Trigonal MgCoZn8O10 from first principles

The starting structure is that of MgZn4O5 (P3m1), with the Mg on one of its sites replaced by Co.

VASP relaxed the atoms and the lattice in PBE+U, with PBE PAW potentials (O, Mg, Co, Zn), a 520 eV cutoff, Gaussian smearing of 0.05 eV, U = 3.32 eV on Co d and 8×8×1 k-points along the computed cell's own vectors. r2SCAN was run once at that geometry, with no U, from the same starting spins. The spins are collinear and spin–orbit coupling is left out, so no moment has an orbital part. An atom's moment is the part within a sphere round it, so the atoms' moments needn't add up to the cell's. In a test, such moments on V to Ni lay typically 0.2 to 0.4 μB from measured ordered moments.

Computing times, on virtual CPUs of a shared Intel Xeon server
Method | k-points | Work | Runs | Total CPU time
PBE+U (VASP) | 8×8×1 | 1 cell of 20 atoms, relaxed | 2 | 28 min
r2SCAN (VASP) | 8×8×1 | 1 cell of 20 atoms, fixed geometry | 1 | 45 min
A total includes any relaxation, mostly from another method's geometry, and further runs for band edges, spin states, other properties or references, whose cells and meshes can differ.

The PBE+U formation energy is against the pure elements, each relaxed by the same method but with no U on Co. It includes the fitted corrections of Wang et al. (2021) that the Materials Project uses: −0.687 eV for each O and −1.638 eV for each Co. In a test on known compounds, such values lay typically 0.05 eV per atom from measured enthalpies, and over 0.18 in one case of ten. It doesn't show whether the crystal is stable against other compounds.

Property | Method and value
Net spin moment of the 20-atom cell | PBE+U gives 3.00 μB, r2SCAN gives 3.00 μB
Formation energy | PBE+U gives −1.855 eV/atom
Volume | PBE+U gives 12.37 Å³ per atom

In PBE+U the state given has parallel spins, and a gap at the computed k-points. Its spins started with sizes of 4 μB on Co. The crystal was relaxed from a start with parallel spins. No other order was tried, so the true one is left open. The relaxation kept the symmetry of the atoms and their starting spins. Any distortions of under 0.02 Å were then averaged out.

The crystal is trigonal (P3m1). Its 20-atom cell in extended XYZ format, in Å:
20
Lattice="3.2881 0 0 -1.6441 2.8476 0 0 0 26.4175" pbc="T T T"
O 0 0 23.795
O 0 0 18.496
O 0 0 13.196
O 0 0 7.898
O 0 0 2.619
O 0 1.898 21.146
O 0 1.898 15.846
O 0 1.898 10.546
O 0 1.898 5.264
O 0 1.898 0.043
Mg 0 1.898 2.039
Co 0 1.898 7.27
Zn 0 0 25.804
Zn 0 0 20.507
Zn 0 0 15.208
Zn 0 0 9.905
Zn 0 0 4.623
Zn 0 1.898 23.157
Zn 0 1.898 17.858
Zn 0 1.898 12.558

Spin moments in μB, in the same order of atoms:
PBE+U: 0.00 0.00 0.00 0.13 0.00 0.00 0.00 0.00 0.04 0.00 0.00 2.70 0.00 0.00 0.00 0.00 0.01 0.00 0.00 0.00
r2SCAN: 0.00 0.00 0.00 0.18 0.00 0.00 0.00 0.00 0.05 0.00 0.00 2.64 0.00 0.00 0.00 0.00 0.01 0.00 0.00 0.00